Crystal record: NaV3O8 (P21/m)

The starting structure is Materials Project mp-752972.

VASP relaxed the atoms and the lattice in PBE+U, with PBE PAW potentials (O, Na_pv, V_pv), a 520 eV cutoff, Gaussian smearing of 0.05 eV, U = 3.25 eV on V d and 3×6×2 k-points along the computed cell's own vectors. r2SCAN was run once at that geometry, with no U, from the same starting spins. The spins are collinear and spin–orbit coupling is left out, so no moment has an orbital part. An atom's moment is the part within a sphere round it, so the atoms' moments needn't add up to the cell's.

Computing times, on virtual CPUs of a shared Intel Xeon server
Method | k-points | Work | Runs | Total CPU time
PBE+U (VASP) | 3×6×2 | 1 cell of 24 atoms, relaxed | 6 | 2.1 h
r2SCAN (VASP) | 3×6×2 | 1 cell of 24 atoms, fixed geometry | 1 | 61 min
A total includes any relaxation, mostly from another method's geometry, and further runs for band edges, spin states, other properties or references, whose cells and meshes can differ.

The PBE+U formation energy is against the pure elements, each relaxed by the same method but with no U on V. It includes the fitted corrections of Wang et al. (2021) that the Materials Project uses: −0.687 eV for each O and −1.700 eV for each V. In a test on known compounds, such values lay typically 0.05 eV per atom from measured enthalpies, and over 0.18 in one case of ten. It doesn't show whether the crystal is stable against other compounds.

The crystal is monoclinic, P21/m (No. 11), with a = 7.453 Å, b = 3.644 Å, c = 12.298 Å, β = 107.4°. These and the sites are of the conventional cell, and the computed one has 24 atoms.

Element | Site | Position | Spin moment in PBE+U (μB) | Spin moment in r2SCAN (μB)
O | 2e | 0.9615, 1/4, 0.0732 | 0.00 | 0.00
O | 2e | 0.1984, 1/4, 0.8121 | 0.00 | 0.00
O | 2e | 0.1946, 1/4, 0.5474 | 0.00 | 0.00
O | 2e | 0.1569, 1/4, 0.3218 | 0.00 | 0.00
O | 2e | 0.1832, 3/4, 0.1710 | 0.00 | 0.00
O | 2e | 0.4824, 1/4, 0.2681 | 0.00 | 0.00
O | 2e | 0.5992, 1/4, 0.5405 | 0.00 | 0.00
O | 2e | 0.3015, 1/4, 0.0438 | 0.00 | 0.00
Na | 2e | 0.8226, 1/4, 0.3216 | 0.00 | 0.00
V | 2e | 0.1060, 1/4, 0.9177 | 0.00 | 0.00
V | 2e | 0.3201, 1/4, 0.4573 | 0.00 | 0.00
V | 2e | 0.2641, 1/4, 0.1876 | 0.00 | 0.00

Property | Method and value
Net spin moment of the 24-atom cell | PBE+U gives 0.00 μB, r2SCAN gives 0.00 μB
Formation energy | PBE+U gives −2.348 eV/atom
Volume | PBE+U gives 13.28 Å³ per atom

In PBE+U the state given has no atom with a moment of 0.1 μB or more, and a gap at the computed k-points. Its spins started with sizes of 3 μB on V. The crystal was first relaxed from a start with parallel spins, and two other patterns of signs were then tried at that geometry. Both ended with much the same moments as the first. An order that wasn't tried may lie lower. The relaxation kept the symmetry of the atoms and their starting spins. Any distortions of under 0.02 Å were then averaged out.